Relaxed structures: K2MgH2F2

Films of K2MgH2F2 with (001) faces were cut to different thicknesses. Each has the bulk's composition, and bare surfaces. Indices refer to the conventional cell of the ordered crystal (I4/mmm). The in-plane lattice was held at the bulk's, and all atoms relaxed.

The (001) surface of K2MgH2F2 (I4/mmm), 6.6 Å film, relaxed in PBEsol (VASP):
7
Lattice="4.0245 0 0 0 4.0245 0 0 0 16.9879" pbc="T T F"
H 2.012 2.012 6.496
K 0 0 6.576
F 2.012 0 8.494
F 0 2.012 8.494
Mg 2.012 2.012 8.494
K 0 0 10.412
H 2.012 2.012 10.492

The (001) surface of K2MgH2F2 (I4/mmm), 13.3 Å film, relaxed in PBEsol (VASP):
14
Lattice="4.0245 0 0 0 4.0245 0 0 0 23.6219" pbc="T T F"
H 2.012 2.012 6.471
K 0 0 6.555
F 2.012 0 8.47
F 0 2.012 8.47
Mg 2.012 2.012 8.466
K 0 0 10.388
H 2.012 2.012 10.471
H 0 0 13.151
K 2.012 2.012 13.233
Mg 0 0 15.156
F 2.012 0 15.152
F 0 2.012 15.152
K 2.012 2.012 17.067
H 0 0 17.151

The (001) surface of K2MgH2F2 (I4/mmm), 19.9 Å film, relaxed in PBEsol (VASP):
21
Lattice="4.0245 0 0 0 4.0245 0 0 0 30.256" pbc="T T F"
H 2.012 2.012 6.432
K 0 0 6.516
F 2.012 0 8.431
F 0 2.012 8.431
Mg 2.012 2.012 8.428
K 0 0 10.355
H 2.012 2.012 10.434
H 0 0 13.124
K 2.012 2.012 13.209
Mg 0 0 15.128
F 2.012 0 15.128
F 0 2.012 15.128
K 2.012 2.012 17.047
H 0 0 17.132
H 2.012 2.012 19.822
K 0 0 19.901
F 2.012 0 21.825
F 0 2.012 21.825
Mg 2.012 2.012 21.828
K 0 0 23.74
H 2.012 2.012 23.824
